Computed properties of IrAg2NiAl4 (Pmm2)

This crystal was built from IrCo2NiAl4 (Pmm2; itself made from CoAl by substitution) by replacing Co by Ag.

Method
Structure relaxed by PBEsol in the program VASP. Relaxed separately: the machine-learned potential SevenNet-l3i5.

Computing times, on virtual CPUs of a shared server
Method | k-points | Work | Runs | Total CPU time
PBEsol (VASP) | 12×9×5 | 6 cells of 8 atoms, relaxed | 38 | 3.6 h
r2SCAN (VASP) | 12×9×5 | 6 cells of 8 atoms, fixed geometry | 22 | 2.2 h
SevenNet-l3i5 | n/a | 6 cells of 8 atoms, relaxed, some with phonons and elastic constants | 268 | 7.5 min
This crystal was computed as one of a series. A total includes any relaxation, mostly from another method's geometry, and further runs for band edges, spin states, other properties or references, whose cells and meshes can differ.

The cell's proportions changed by 23% as it relaxed. A machine-learned potential finds that this structure, once disturbed, distorts and gains at least 22 meV per atom. The properties listed below are for a state with no moment on Ni. The density of states is a broadened average over interpolated bands, and can be 20% or more from the value at the Fermi level itself.

Structure
The crystal is orthorhombic (Pmm2). Its primitive cell in extended XYZ format, in Å:
8
Lattice="2.8077 0 0 0 4.292 0 0 0 9.7178" pbc="T T T"
Al 0 0 9.129
Al 0 2.146 7.263
Al 0 0 5
Al 0 2.146 2.969
Ag 1.404 0 2.036
Ag 1.404 2.146 0.247
Ni 1.404 0 7.103
Ir 1.404 2.146 5.125

Properties
Property | Method and value
Formation energy (eV/atom) | PBEsol gives −0.416, SevenNet-l3i5 gives −0.487
Volume per atom (Å³) | PBEsol gives 14.64, SevenNet-l3i5 gives 15.50
Density of states at E_F (states/eV per atom) | PBEsol gives 0.32

It has no band gap in PBEsol.

Stability
At 0 K, SevenNet-l3i5 finds it unstable against strain.